Crystal record: Sc3ZrSb2 (P-4m2)

The starting structure is a calculated one from the Alexandria database (agm005890555).

How was it computed?
Our DFT code relaxed the cell in r2SCAN, with our DFT code's soft PAW datasets, plane waves to 500 eV, Gaussian smearing of 0.1 eV. A copy was also relaxed with PBEsol (our DFT code).

Computing times, on virtual CPUs of a shared AMD EPYC server
Method | k-points | One run
r2SCAN (our DFT code) | 9×9×5 | 44 s on 1 CPU
PBEsol (our DFT code) | 9×9×5 | 25 s on 1 CPU
MS2 (GPAW) | 9×9×5 | not given
MS0 (VASP) | 9×9×5 | not given
HSE06 (our DFT code) | 7×7×4 | 63 s on 4 CPUs
HSEsol+SOC (our DFT code) | 7×7×4 | 2.6 min on 12 CPUs
One run is the wall time to compute the 6-atom cell from scratch, at fixed geometry with those k-points, plus any analysis of its bands, orbitals and charges, which differs between methods.

The plasma energy is the unscreened one, from the bands' slopes on the Fermi surface, which was sampled on a fine grid of its own, and not on the k-mesh. It is not the plasmon's energy, which is shifted by transitions between bands. Among metals that have been measured, Drude fits to optical data mostly come within 10% of such values for simple and noble metals. They are up to about 40% lower for transition metals and their compounds, and lower still for strongly correlated ones. The mean over directions is a root mean square, and can be far from the value in any one direction: here the values in the basal plane and along c differ by a factor of up to 1.9. The resistivity is only the part that phonons cause in a perfect, ordered crystal, by the Boltzmann equation with harmonic phonons and no thermal expansion. In tests, half of 74 compounds measured 1.1 to 2 times r2SCAN's value, or 1.2 to 2.1 times PBEsol's, in part from their defects. A quarter measured more, carbides often several times as much, and a few about a third less than was computed. The mean over directions is the inverse of the mean conductivity, and is near a polycrystal's value. The k-mesh alone can make changes of about 3% in the density of states, so its trend here is hardly resolved.

What does the calculation predict?
Formation energy (eV/atom): r2SCAN gives −0.876, PBEsol gives −0.811
Volume per atom (Å³): r2SCAN gives 23.25, PBEsol gives 22.45
Resistivity from phonons at 300 K (mean over directions), in μΩ cm: r2SCAN gives 48.5, PBEsol gives 45.5
Drude plasma energy (mean over directions), in eV: r2SCAN gives 2.73, PBEsol gives 2.86

It has no band gap in r2SCAN, and the states at the Fermi level are mainly Sc d and Zr d. It has none in HSE06 or HSEsol+SOC either.

What is known of its stability?
At 0 K, r2SCAN finds no imaginary vibration in a supercell of 108 atoms.

Where are the atoms?
The crystal is tetragonal (P-4m2). Its primitive cell in fractional coordinates:
a, b, c = 4.233, 4.233, 7.786 Å; α, β, γ = 90°, 90°, 90°
Sc 0 0 0
Sc 0 0.5 0.3418
Sc 0.5 0 0.6582
Zr 0.5 0.5 0
Sb 0 0.5 0.7199
Sb 0.5 0 0.2801